Relaxed structures: Sn3GeTe4

In Sn3GeTe4, a fraction x of the Te atoms was replaced by Se. Every composition used one cell of 16 atoms with 8 of these sites, and the atoms and the lattice relaxed.

Sn3GeTe4 (P4/mmm), relaxed in r2SCAN (VASP):
{"group": "P4/mmm", "cell": {"a": 4.443, "c": 12.512}, "sites": [["Ge", "1b", 0, 0, 0.5], ["Sn", "1a", 0, 0, 0], ["Sn", "2h", 0.5, 0.5, 0.2534], ["Te", "1c", 0.5, 0.5, 0], ["Te", "1d", 0.5, 0.5, 0.5], ["Te", "2g", 0, 0, 0.2579]]}

Sn3GeTe4 (P4/mmm), relaxed in PBEsol (GPAW):
{"group": "P4/mmm", "cell": {"a": 4.38, "c": 12.343}, "sites": [["Ge", "1b", 0, 0, 0.5], ["Sn", "1a", 0, 0, 0], ["Sn", "2h", 0.5, 0.5, 0.2526], ["Te", "1c", 0.5, 0.5, 0], ["Te", "1d", 0.5, 0.5, 0.5], ["Te", "2g", 0, 0, 0.2582]]}

Sn3GeTe4 (P4/mmm), relaxed in SG4 (VASP):
{"group": "P4/mmm", "cell": {"a": 4.365, "c": 12.305}, "sites": [["Ge", "1b", 0, 0, 0.5], ["Sn", "1a", 0, 0, 0], ["Sn", "2h", 0.5, 0.5, 0.2524], ["Te", "1c", 0.5, 0.5, 0], ["Te", "1d", 0.5, 0.5, 0.5], ["Te", "2g", 0, 0, 0.2584]]}

Sn6Ge2Te5Se3 (Immm), unstable to distortion according to a learned potential, relaxed in PBEsol (GPAW):
{"group": "Immm", "cell": {"a": 6.068, "b": 6.071, "c": 24.172}, "sites": [["Ge", "4i", 0, 0, 0.2435], ["Se", "2d", 0, 0.5, 0], ["Se", "4i", 0, 0, 0.1262], ["Sn", "2a", 0, 0, 0], ["Sn", "2c", 0, 0, 0.5], ["Sn", "4j", 0, 0.5, 0.1209], ["Sn", "4j", 0, 0.5, 0.3723], ["Te", "2b", 0, 0.5, 0.5], ["Te", "4i", 0, 0, 0.368], ["Te", "4j", 0, 0.5, 0.2475]]}

Sn6Ge2Te5Se3 (Immm), unstable to distortion according to a learned potential, relaxed in SG4 (VASP):
{"group": "Immm", "cell": {"a": 6.044, "b": 6.05, "c": 24.106}, "sites": [["Ge", "4i", 0, 0, 0.2428], ["Se", "2d", 0, 0.5, 0], ["Se", "4i", 0, 0, 0.126], ["Sn", "2a", 0, 0, 0], ["Sn", "2c", 0, 0, 0.5], ["Sn", "4j", 0, 0.5, 0.1205], ["Sn", "4j", 0, 0.5, 0.3722], ["Te", "2b", 0, 0.5, 0.5], ["Te", "4i", 0, 0, 0.3677], ["Te", "4j", 0, 0.5, 0.2472]]}

Sn6Ge2Te3Se5 (I4/mmm), unstable to distortion according to a learned potential, relaxed in PBEsol (GPAW):
{"group": "I4/mmm", "cell": {"a": 5.975, "c": 23.935}, "sites": [["Ge", "4d", 0, 0.5, 0.25], ["Se", "2a", 0, 0, 0], ["Se", "8g", 0, 0.5, 0.1287], ["Sn", "4c", 0, 0.5, 0], ["Sn", "4e", 0, 0, 0.1217], ["Sn", "4e", 0, 0, 0.3722], ["Te", "2b", 0, 0, 0.5], ["Te", "4e", 0, 0, 0.2476]]}

Sn6Ge2Te3Se5 (I4/mmm), unstable to distortion according to a learned potential, relaxed in SG4 (VASP):
{"group": "I4/mmm", "cell": {"a": 5.955, "c": 23.86}, "sites": [["Ge", "4d", 0, 0.5, 0.25], ["Se", "2a", 0, 0, 0], ["Se", "8g", 0, 0.5, 0.1288], ["Sn", "4c", 0, 0.5, 0], ["Sn", "4e", 0, 0, 0.1215], ["Sn", "4e", 0, 0, 0.3721], ["Te", "2b", 0, 0, 0.5], ["Te", "4e", 0, 0, 0.2474]]}

Sn6Ge2TeSe7 (I4/mmm), unstable to distortion according to a learned potential, relaxed in PBEsol (GPAW):
{"group": "I4/mmm", "cell": {"a": 5.895, "c": 23.522}, "sites": [["Ge", "4c", 0, 0.5, 0], ["Se", "2b", 0, 0, 0.5], ["Se", "4e", 0, 0, 0.2532], ["Se", "8g", 0, 0.5, 0.1211], ["Sn", "4d", 0, 0.5, 0.25], ["Sn", "4e", 0, 0, 0.1286], ["Sn", "4e", 0, 0, 0.3786], ["Te", "2a", 0, 0, 0]]}

Sn6Ge2TeSe7 (I4/mmm), unstable to distortion according to a learned potential, relaxed in SG4 (VASP):
{"group": "I4/mmm", "cell": {"a": 5.874, "c": 23.448}, "sites": [["Ge", "4c", 0, 0.5, 0], ["Se", "2b", 0, 0, 0.5], ["Se", "4e", 0, 0, 0.2534], ["Se", "8g", 0, 0.5, 0.1211], ["Sn", "4d", 0, 0.5, 0.25], ["Sn", "4e", 0, 0, 0.1287], ["Sn", "4e", 0, 0, 0.3785], ["Te", "2a", 0, 0, 0]]}

Sn3GeSe4 (P4/mmm), relaxed in r2SCAN (VASP):
{"group": "P4/mmm", "cell": {"a": 4.198, "c": 11.813}, "sites": [["Ge", "1b", 0, 0, 0.5], ["Se", "1c", 0.5, 0.5, 0], ["Se", "1d", 0.5, 0.5, 0.5], ["Se", "2g", 0, 0, 0.2595], ["Sn", "1a", 0, 0, 0], ["Sn", "2h", 0.5, 0.5, 0.2552]]}

Sn3GeSe4 (P4/mmm), relaxed in PBEsol (GPAW):
{"group": "P4/mmm", "cell": {"a": 4.144, "c": 11.66}, "sites": [["Ge", "1b", 0, 0, 0.5], ["Se", "1c", 0.5, 0.5, 0], ["Se", "1d", 0.5, 0.5, 0.5], ["Se", "2g", 0, 0, 0.2587], ["Sn", "1a", 0, 0, 0], ["Sn", "2h", 0.5, 0.5, 0.2541]]}

Sn3GeSe4 (P4/mmm), relaxed in SG4 (VASP):
{"group": "P4/mmm", "cell": {"a": 4.13, "c": 11.625}, "sites": [["Ge", "1b", 0, 0, 0.5], ["Se", "1c", 0.5, 0.5, 0], ["Se", "1d", 0.5, 0.5, 0.5], ["Se", "2g", 0, 0, 0.2588], ["Sn", "1a", 0, 0, 0], ["Sn", "2h", 0.5, 0.5, 0.2538]]}
